Relaxed structures: TiRhCu2Ni2

In TiRhCu2Ni2, every Ti atom was replaced by Al, Nb or Ta. Each began in the structure of TiRhCu2Ni2, and the atoms and the lattice relaxed within its symmetry.

TiRhCu2Ni2 (Imm2), relaxed in r2SCAN:
{"group": "Imm2", "cell": {"a": 4.658, "b": 4.717, "c": 6.622}, "sites": [["Cu", "4c", 0.249, 0, 0.6237], ["Ni", "4d", 0, 0.2497, 0.3734], ["Rh", "2b", 0, 0.5, 0.7484], ["Ti", "2a", 0, 0, 0.0074]]}

TiRhCu2Ni2 (Imm2), relaxed in PBEsol:
{"group": "Imm2", "cell": {"a": 4.64, "b": 4.699, "c": 6.597}, "sites": [["Cu", "4c", 0.2491, 0, 0.6238], ["Ni", "4d", 0, 0.2496, 0.3736], ["Rh", "2b", 0, 0.5, 0.7483], ["Ti", "2a", 0, 0, 0.007]]}

TiRhCu2Ni2 (Imm2), relaxed in HISS:
{"group": "Imm2", "cell": {"a": 4.622, "b": 4.747, "c": 6.606}, "sites": [["Cu", "4c", 0.248, 0.5, 0.3771], ["Ni", "4d", 0, 0.25, 0.629], ["Rh", "2a", 0, 0, 0.2547], ["Ti", "2b", 0, 0.5, 0.9831]]}

TiRhCu2Ni2 (Imm2), relaxed in HSE06:
{"group": "Imm2", "cell": {"a": 4.646, "b": 4.75, "c": 6.632}, "sites": [["Cu", "4c", 0.2484, 0, 0.6231], ["Ni", "4d", 0, 0.2499, 0.3718], ["Rh", "2b", 0, 0.5, 0.746], ["Ti", "2a", 0, 0, 0.0141]]}

AlRhCu2Ni2 (Imm2), unstable to distortion according to a learned potential, relaxed in PBEsol:
{"group": "Imm2", "cell": {"a": 4.624, "b": 4.683, "c": 6.6}, "sites": [["Al", "2b", 0, 0.5, 0.9958], ["Cu", "4c", 0.2495, 0.5, 0.3759], ["Ni", "4d", 0, 0.2498, 0.6262], ["Rh", "2a", 0, 0, 0.2499]]}

AlRhCu2Ni2 (Imm2), unstable to distortion according to a learned potential, relaxed in HISS:
{"group": "Imm2", "cell": {"a": 4.633, "b": 4.711, "c": 6.6}, "sites": [["Al", "2a", 0, 0, 0.0087], ["Cu", "4c", 0.2488, 0, 0.6236], ["Ni", "4d", 0, 0.2502, 0.372], ["Rh", "2b", 0, 0.5, 0.7502]]}

NbRhCu2Ni2 (Imm2), relaxed in PBEsol:
{"group": "Imm2", "cell": {"a": 4.67, "b": 4.714, "c": 6.625}, "sites": [["Cu", "4c", 0.2487, 0, 0.6235], ["Nb", "2a", 0, 0, 0.0051], ["Ni", "4d", 0, 0.25, 0.3732], ["Rh", "2b", 0, 0.5, 0.7515]]}

NbRhCu2Ni2 (Imm2), relaxed in HISS:
{"group": "Imm2", "cell": {"a": 4.66, "b": 4.729, "c": 6.634}, "sites": [["Cu", "4c", 0.2477, 0, 0.6227], ["Nb", "2a", 0, 0, 0.0107], ["Ni", "4d", 0, 0.2507, 0.3714], ["Rh", "2b", 0, 0.5, 0.7511]]}

TaRhCu2Ni2 (Imm2), relaxed in PBEsol:
{"group": "Imm2", "cell": {"a": 4.663, "b": 4.711, "c": 6.615}, "sites": [["Cu", "4c", 0.2487, 0, 0.6233], ["Ni", "4d", 0, 0.2501, 0.373], ["Rh", "2b", 0, 0.5, 0.7516], ["Ta", "2a", 0, 0, 0.0058]]}

TaRhCu2Ni2 (Imm2), relaxed in HISS:
{"group": "Imm2", "cell": {"a": 4.653, "b": 4.732, "c": 6.619}, "sites": [["Cu", "4c", 0.2476, 0, 0.6224], ["Ni", "4d", 0, 0.251, 0.3714], ["Rh", "2b", 0, 0.5, 0.7511], ["Ta", "2a", 0, 0, 0.0113]]}

TaRhCu2Ni2 (Imm2), relaxed in HSE06:
{"group": "Imm2", "cell": {"a": 4.677, "b": 4.741, "c": 6.644}, "sites": [["Cu", "4c", 0.2479, 0, 0.6226], ["Ni", "4d", 0, 0.2507, 0.3717], ["Rh", "2b", 0, 0.5, 0.7514], ["Ta", "2a", 0, 0, 0.0099]]}
